Monoclinic Cs4AuHCl2 from first principles

The starting structure is a calculated one from the Alexandria database (agm004778897).

Our DFT code relaxed the cell in HSE06, with our DFT code's soft PAW datasets, plane waves to 420 eV, Gaussian smearing of 0.02 eV. A copy was also relaxed with r2SCAN (our DFT code) and the machine-learned potential PET-MAD-S 1.6.

Computing times, on virtual CPUs of a shared AMD EPYC server
Method | k-points | One run
HSE06 (our DFT code) | 3×5×3 | 47 s on 2 CPUs
r2SCAN (our DFT code) | 3×5×3 | 42 s on 1 CPU
LAK (VASP) | 3×5×3 | not given
TASK (VASP) | 3×5×3 | not given
DD-RSH-CAM (our DFT code) | 2×3×2 | 1.7 min on 1 CPU
PET-MAD-S 1.6 | n/a | under 1 s on 1 CPU
One run is the wall time to compute the 8-atom cell from scratch, at fixed geometry with those k-points, plus any analysis of its bands, orbitals and charges, which differs between methods. One run of DD-RSH-CAM (our DFT code) leaves out the run for its permittivity.

Property | HSE06 | r2SCAN | PET-MAD-S 1.6
Band gap (eV) | 3.26 | 2.71 | n/a
Formation energy (eV/atom) | −1.134 | −1.249 | −1.249
Volume per atom (Å³) | 43.70 | 42.50 | 41.66
Bulk modulus (GPa) | n/a | n/a | 12
Harmonic-mean electron mass (m_e) | n/a | 0.528 | n/a
Shear modulus (GPa) | n/a | n/a | 7

In HSE06 the gap is indirect. The hybrid DD-RSH-CAM in our DFT code disagrees on the band gap, giving 4.92 eV. TASK in the program VASP disagrees on the band gap, giving 4.17 eV.

At 0 K, HSE06 finds no imaginary vibration at the zone centre, though PBEsol in our DFT code finds a vibration that is very soft or unstable.

{"space_group": "P2/m (No. 10)", "abc_angstrom": [8.633, 4.967, 8.638], "angles": [90, 109.3, 90], "sites": [["H", "1f", 0, 0.5, 0.5], ["Cl", "1e", 0.5, 0.5, 0], ["Cl", "1g", 0.5, 0, 0.5], ["Cs", "2m", 0.2453, 0, 0.737], ["Cs", "2n", 0.2537, 0.5, 0.2649], ["Au", "1a", 0, 0, 0]]}